Computed properties of AuBiBr4 (Cmmm)

This crystal was modelled from AuBiF4 (Cmmm; itself made from MgF2 by substitution) by replacing F by Br.

Method
The geometry is from PBE+D3(BJ) (GPAW, 600 eV cutoff) under symmetry constraints. Single-point runs followed with the hybrid HSE06@PBE (GPAW). Values from the machine-learned potential PET-MAD-S 1.6+D3(BJ) follow a separate relaxation.

Computing times, on virtual CPUs of a shared server
Method | k-points | One run
PBE+D3(BJ) (GPAW) | 4×4×5 | 2.2 min on 2 CPUs
HSE06@PBE (GPAW) | 2×2×3 | 66 s on 2 CPUs
PET-MAD-S 1.6+D3(BJ) | n/a | under 1 s on 1 CPU
One run is the wall time to compute the 6-atom cell from scratch, at fixed geometry with those k-points, plus any analysis of its bands, orbitals and charges, which differs between methods.

A machine-learned potential finds that this structure, once disturbed, distorts and gains at least 68 meV per atom. Spin-orbit coupling is left out of the properties listed below, though the crystal holds Bi. The formation energy's elemental references include the Br2 molecule.

Structure
The crystal is orthorhombic (Cmmm). Its primitive cell in fractional coordinates:
a, b, c = 6.903, 6.903, 4.142 Å; α, β, γ = 90°, 90°, 95°
Br 0.2999 0.7001 0
Br 0.8079 0.8079 0.5
Br 0.7001 0.2999 0
Br 0.1921 0.1921 0.5
Au 0 0 0
Bi 0.5 0.5 0.5

Bi has 6 Br at 2.87 to 2.90 Å; Au has 6 Br at 2.74 to 3.05 Å.

Properties
Property | Method and value
Band gap (eV) | PBE+D3(BJ) gives 0.52, HSE06@PBE gives 1.37
Formation energy (eV/atom) | PBE+D3(BJ) gives −0.600, PET-MAD-S 1.6+D3(BJ) gives −0.646
Volume per atom (Å³) | PBE+D3(BJ) gives 32.77, PET-MAD-S 1.6+D3(BJ) gives 33.10
Harmonic-mean electron mass (m_e) | PBE+D3(BJ) gives 0.320

In PBE+D3(BJ) the gap is indirect; the valence edge is mainly Au d and Br p; the conduction edge is mainly Bi p and Au s.

Stability
At 0 K, PET-MAD-S 1.6+D3(BJ) finds it unstable, with imaginary vibration at the zone centre (down to 48i cm⁻¹).